Relaxed structures: SrRh2Zn2

In SrRh2Zn2, one Zn atom in 12 (5-fold site) was replaced by Cd or In. All runs used one cell of 30 atoms, in which the atoms and the lattice relaxed.

SrRh2Zn2 (Fmmm), relaxed in r2SCAN:
{"group": "Fmmm", "cell": {"a": 6.012, "b": 6.022, "c": 20.858}, "sites": [["Rh", "8f", 0.25, 0.25, 0.25], ["Rh", "8i", 0, 0, 0.4341], ["Sr", "8i", 0, 0, 0.1312], ["Zn", "8e", 0.25, 0.25, 0], ["Zn", "8i", 0, 0, 0.313]]}

SrRh2Zn2 (Fmmm), relaxed in PBEsol:
{"group": "Fmmm", "cell": {"a": 5.922, "b": 5.931, "c": 20.993}, "sites": [["Rh", "8f", 0.25, 0.25, 0.25], ["Rh", "8i", 0, 0, 0.434], ["Sr", "8i", 0, 0, 0.1305], ["Zn", "8e", 0.25, 0.25, 0], ["Zn", "8i", 0, 0, 0.3147]]}

SrRh2Zn2 (Fmmm), relaxed in HSE06:
{"group": "Fmmm", "cell": {"a": 6.146, "b": 6.154, "c": 20.387}, "sites": [["Rh", "8f", 0.25, 0.25, 0.25], ["Rh", "8i", 0, 0, 0.4338], ["Sr", "8i", 0, 0, 0.1332], ["Zn", "8e", 0.25, 0.25, 0], ["Zn", "8i", 0, 0, 0.3091]]}

Cd substituting for Zn (5-fold site) in SrRh2Zn2 (Fmmm), 1 in 12, relaxed in r2SCAN:
{"group": "Fmm2", "cell": {"a": 6.014, "b": 18.097, "c": 21.184}, "sites": [["Cd", "4a", 0, 0, 0.3609], ["Rh", "4a", 0, 0, 0.0998], ["Rh", "4a", 0, 0, 0.2303], ["Rh", "8b", 0.25, 0.25, 0.4171], ["Rh", "8c", 0, 0.1663, 0.6009], ["Rh", "8c", 0, 0.1664, 0.7298], ["Rh", "16e", 0.2251, 0.0946, 0.9201], ["Sr", "4a", 0, 0, 0.5323], ["Sr", "4a", 0, 0, 0.7985], ["Sr", "8c", 0, 0.1649, 0.2953], ["Sr", "8c", 0, 0.167, 0.0396], ["Zn", "4a", 0, 0, 0.9797], ["Zn", "8b", 0.25, 0.25, 0.1662], ["Zn", "8c", 0, 0.1686, 0.4819], ["Zn", "8c", 0, 0.1732, 0.8472], ["Zn", "16e", 0.246, 0.0812, 0.6656]]}

Cd substituting for Zn (5-fold site) in SrRh2Zn2 (Fmmm), 1 in 12, relaxed in PBEsol:
{"group": "Fmm2", "cell": {"a": 5.917, "b": 17.861, "c": 21.313}, "sites": [["Cd", "4a", 0, 0, 0.361], ["Rh", "4a", 0, 0, 0.0992], ["Rh", "4a", 0, 0, 0.2313], ["Rh", "8b", 0.25, 0.25, 0.4171], ["Rh", "8c", 0, 0.166, 0.6012], ["Rh", "8c", 0, 0.166, 0.7297], ["Rh", "16e", 0.2252, 0.0965, 0.9198], ["Sr", "4a", 0, 0, 0.5323], ["Sr", "4a", 0, 0, 0.7984], ["Sr", "8c", 0, 0.1644, 0.294], ["Sr", "8c", 0, 0.1664, 0.0406], ["Zn", "4a", 0, 0, 0.9798], ["Zn", "8b", 0.25, 0.25, 0.1661], ["Zn", "8c", 0, 0.1694, 0.4843], ["Zn", "8c", 0, 0.1739, 0.8451], ["Zn", "16e", 0.2461, 0.0805, 0.6656]]}

Cd substituting for Zn (5-fold site) in SrRh2Zn2 (Fmmm), 1 in 12, relaxed in HSE06:
{"group": "Fmm2", "cell": {"a": 6.154, "b": 18.538, "c": 20.613}, "sites": [["Cd", "4a", 0, 0, 0.3587], ["Rh", "4a", 0, 0, 0.0983], ["Rh", "4a", 0, 0, 0.2283], ["Rh", "8b", 0.25, 0.25, 0.417], ["Rh", "8c", 0, 0.166, 0.7313], ["Rh", "8c", 0, 0.1671, 0.6008], ["Rh", "16e", 0.2367, 0.0905, 0.9207], ["Sr", "4a", 0, 0, 0.5315], ["Sr", "4a", 0, 0, 0.8001], ["Sr", "8c", 0, 0.167, 0.2989], ["Sr", "8c", 0, 0.1671, 0.0357], ["Zn", "4a", 0, 0, 0.9746], ["Zn", "8b", 0.25, 0.25, 0.167], ["Zn", "8c", 0, 0.1689, 0.4778], ["Zn", "8c", 0, 0.1699, 0.8539], ["Zn", "16e", 0.2482, 0.0827, 0.6652]]}

In substituting for Zn (5-fold site) in SrRh2Zn2 (Fmmm), 1 in 12, relaxed in r2SCAN:
{"group": "Fmm2", "cell": {"a": 6.047, "b": 18.154, "c": 21.02}, "sites": [["In", "4a", 0, 0, 0.3616], ["Rh", "4a", 0, 0, 0.1003], ["Rh", "4a", 0, 0, 0.2315], ["Rh", "8b", 0.25, 0.25, 0.4166], ["Rh", "8c", 0, 0.1661, 0.6007], ["Rh", "8c", 0, 0.1666, 0.73], ["Rh", "16e", 0.2283, 0.0926, 0.9199], ["Sr", "4a", 0, 0, 0.5332], ["Sr", "4a", 0, 0, 0.7973], ["Sr", "8c", 0, 0.1664, 0.2955], ["Sr", "8c", 0, 0.1675, 0.0389], ["Zn", "4a", 0, 0, 0.9792], ["Zn", "8b", 0.25, 0.25, 0.1659], ["Zn", "8c", 0, 0.1684, 0.4807], ["Zn", "8c", 0, 0.1718, 0.8485], ["Zn", "16e", 0.2476, 0.0818, 0.6659]]}

In substituting for Zn (5-fold site) in SrRh2Zn2 (Fmmm), 1 in 12, relaxed in PBEsol:
{"group": "Fmm2", "cell": {"a": 5.947, "b": 17.893, "c": 21.189}, "sites": [["In", "4a", 0, 0, 0.0287], ["Rh", "4a", 0, 0, 0.7667], ["Rh", "4a", 0, 0, 0.8994], ["Rh", "8b", 0.25, 0.25, 0.0832], ["Rh", "8c", 0, 0.1656, 0.2676], ["Rh", "8c", 0, 0.1665, 0.3963], ["Rh", "16e", 0.2264, 0.0946, 0.5864], ["Sr", "4a", 0, 0, 0.1999], ["Sr", "4a", 0, 0, 0.4636], ["Sr", "8c", 0, 0.1658, 0.9607], ["Sr", "8c", 0, 0.167, 0.7068], ["Zn", "4a", 0, 0, 0.6469], ["Zn", "8b", 0.25, 0.25, 0.3322], ["Zn", "8c", 0, 0.169, 0.1498], ["Zn", "8c", 0, 0.1727, 0.5126], ["Zn", "16e", 0.2476, 0.081, 0.3327]]}

In substituting for Zn (5-fold site) in SrRh2Zn2 (Fmmm), 1 in 12, relaxed in HSE06:
{"group": "Fmm2", "cell": {"a": 6.156, "b": 18.478, "c": 20.636}, "sites": [["In", "4a", 0, 0, 0.0263], ["Rh", "4a", 0, 0, 0.7663], ["Rh", "4a", 0, 0, 0.897], ["Rh", "8b", 0.25, 0.25, 0.0836], ["Rh", "8c", 0, 0.1665, 0.3979], ["Rh", "8c", 0, 0.1669, 0.2673], ["Rh", "16e", 0.2359, 0.0891, 0.5866], ["Sr", "4a", 0, 0, 0.1991], ["Sr", "4a", 0, 0, 0.4654], ["Sr", "8c", 0, 0.1674, 0.9653], ["Sr", "8c", 0, 0.1675, 0.7022], ["Zn", "4a", 0, 0, 0.6431], ["Zn", "8b", 0.25, 0.25, 0.3332], ["Zn", "8c", 0, 0.1677, 0.1437], ["Zn", "8c", 0, 0.1696, 0.5205], ["Zn", "16e", 0.2491, 0.0829, 0.3324]]}
